Computed properties of Hf3NbS8 (P-3m1)

The starting structure is that of HfS2 (P-3m1), with 1/4 of the Hf replaced by Nb in one ordered arrangement.

The geometry is from rVV10 (420 eV cutoff) under symmetry constraints.

Computing times, on virtual CPUs of a shared Intel Xeon (Granite Rapids) server
Method | k-points | One run
rVV10 | 11×11×2 | 2 min on 1 CPU
r2SCAN | 11×11×2 | 92 s on 1 CPU
One run is the wall time to compute the 12-atom cell from scratch, at fixed geometry with those k-points, plus any analysis of its bands, orbitals and charges, which differs between methods.

The density of states is a broadened average over interpolated bands, and can be 20% or more from the value at the Fermi level itself. The formation energy's elemental references include the S8 molecule. The geometry comes from the rVV10 functional, which tends to make lattice constants too large, by up to about 3%.

data_Hf3NbS8
_symmetry_space_group_name_H-M 'P-3m1'
_symmetry_Int_Tables_number 164
_cell_length_a 3.609
_cell_length_b 3.609
_cell_length_c 23.43
_cell_angle_alpha 90
_cell_angle_beta 90
_cell_angle_gamma 120
loop_
_atom_site_label
_atom_site_fract_x
_atom_site_fract_y
_atom_site_fract_z
S1 0.6667 0.3333 0.1851
S2 0.3333 0.6667 0.0623
S3 0.6667 0.3333 0.4368
S4 0.3333 0.6667 0.3116
Nb1 0 0 0
Hf1 0 0 0.2484
Hf2 0 0 0.5

Formation energy (eV/atom): rVV10 gives −1.540
Volume per atom (Å³): rVV10 gives 22.03
Density of states within 0.4 eV of E_F (states/eV per atom): rVV10 gives 0.22

It has no band gap in rVV10, and the states at the Fermi level are mainly Nb d.